Crystal record: HfZrTiN3 (I4mm)

The starting structure is that of TiN (Fm-3m), with 1/3 of the Ti replaced by Hf and 1/3 of the Ti replaced by Zr in one ordered arrangement.

Method
We optimised the atoms and lattice with plane-wave PBEsol in VASP, keeping the symmetry. For comparison we relaxed it with the machine-learned potential SevenNet-l3i5.

Computing times, on virtual CPUs of a shared server
Method | k-points | One run
PBEsol (VASP) | 13×13×13 | 3.7 min on 2 CPUs
SevenNet-l3i5 | n/a | under 1 s on 1 CPU
One run is the wall time to compute the 6-atom cell from scratch, at fixed geometry with those k-points, plus any analysis of its bands, orbitals and charges, which differs between methods.

The density of states is a broadened average over interpolated bands, and can be 20% or more from the value at the Fermi level itself.

Structure
data_HfZrTiN3
_symmetry_space_group_name_H-M 'I4mm'
_symmetry_Int_Tables_number 107
_cell_length_a 3.14
_cell_length_b 3.14
_cell_length_c 13.322
_cell_angle_alpha 90
_cell_angle_beta 90
_cell_angle_gamma 90
loop_
_atom_site_label
_atom_site_fract_x
_atom_site_fract_y
_atom_site_fract_z
N1 0 0 0.1692
N2 0 0 0.8306
N3 0 0 0.5003
Ti1 0 0 0.3351
Zr1 0 0 0.9932
Hf1 0 0 0.6715

Properties
Property | Method and value
Formation energy (eV/atom) | PBEsol gives −1.932, SevenNet-l3i5 gives −1.727
Volume per atom (Å³) | PBEsol gives 10.95, SevenNet-l3i5 gives 11.32
Bulk modulus (GPa) | SevenNet-l3i5 gives 251
Density of states at E_F (states/eV per atom) | PBEsol gives 0.35

It has no band gap in PBEsol.

Stability
At 0 K, SevenNet-l3i5 finds no imaginary vibration in a supercell of 24 atoms.